Relaxed structures: SnSi5

In SnSi5, every Sn atom was replaced by C, Ge or Pb. Each began in the structure of SnSi5, and the atoms and the lattice relaxed within its symmetry.

SnSi5 (Imm2), relaxed in SCAN+rVV10 (VASP):
{"group": "Imm2", "cell": {"a": 3.951, "b": 11.862, "c": 5.615}, "sites": [["Si", "2a", 0, 0, 0.4655], ["Si", "4d", 0, 0.1691, 0.2503], ["Si", "4d", 0, 0.3216, 0.5166], ["Sn", "2b", 0, 0.5, 0.2508]]}

CSi5 (Imm2), relaxed in SCAN+rVV10 (VASP):
{"group": "Imm2", "cell": {"a": 3.547, "b": 10.785, "c": 5.079}, "sites": [["C", "2b", 0, 0.5, 0.2525], ["Si", "2a", 0, 0, 0.5543], ["Si", "4d", 0, 0.1638, 0.2531], ["Si", "4d", 0, 0.3556, 0.4685]]}

GeSi5 (Imm2), relaxed in SCAN+rVV10 (VASP):
{"group": "Imm2", "cell": {"a": 3.857, "b": 11.568, "c": 5.451}, "sites": [["Ge", "2b", 0, 0.5, 0.25], ["Si", "2a", 0, 0, 0.4936], ["Si", "4d", 0, 0.167, 0.2499], ["Si", "4d", 0, 0.331, 0.5033]]}

PbSi5 (Imm2), relaxed in PBEsol (VASP):
{"group": "Imm2", "cell": {"a": 3.98, "b": 11.97, "c": 5.694}, "sites": [["Pb", "2b", 0, 0.5, 0.7473], ["Si", "2a", 0, 0, 0.5442], ["Si", "4d", 0, 0.1698, 0.7501], ["Si", "4d", 0, 0.3183, 0.4791]]}

PbSi5 (Imm2), relaxed in SCAN+rVV10 (VASP):
{"group": "Imm2", "cell": {"a": 3.972, "b": 11.929, "c": 5.663}, "sites": [["Pb", "2b", 0, 0.5, 0.2518], ["Si", "2a", 0, 0, 0.4575], ["Si", "4d", 0, 0.1696, 0.2501], ["Si", "4d", 0, 0.3187, 0.5203]]}

GeSi5 (Imm2), held on the lattice of SnSi5, relaxed in r2SCAN (VASP):
{"group": "Imm2", "cell": {"a": 3.97, "b": 11.908, "c": 5.632}, "sites": [["Ge", "2b", 0, 0.5, 0.7504], ["Si", "2a", 0, 0, 0.507], ["Si", "4d", 0, 0.1671, 0.7498], ["Si", "4d", 0, 0.3308, 0.4965]]}

GeSi5 (Imm2), held on the lattice of SnSi5, relaxed in PBEsol (VASP):
{"group": "Imm2", "cell": {"a": 3.965, "b": 11.886, "c": 5.62}, "sites": [["Ge", "2b", 0, 0.5, 0.7504], ["Si", "2a", 0, 0, 0.5069], ["Si", "4d", 0, 0.1671, 0.7499], ["Si", "4d", 0, 0.3309, 0.4965]]}

GeSi5 (Imm2), held on the lattice of SnSi5, relaxed in SCAN+rVV10 (VASP):
{"group": "Imm2", "cell": {"a": 3.954, "b": 11.86, "c": 5.612}, "sites": [["Ge", "2b", 0, 0.5, 0.2498], ["Si", "2a", 0, 0, 0.4931], ["Si", "4d", 0, 0.167, 0.2501], ["Si", "4d", 0, 0.3308, 0.5034]]}
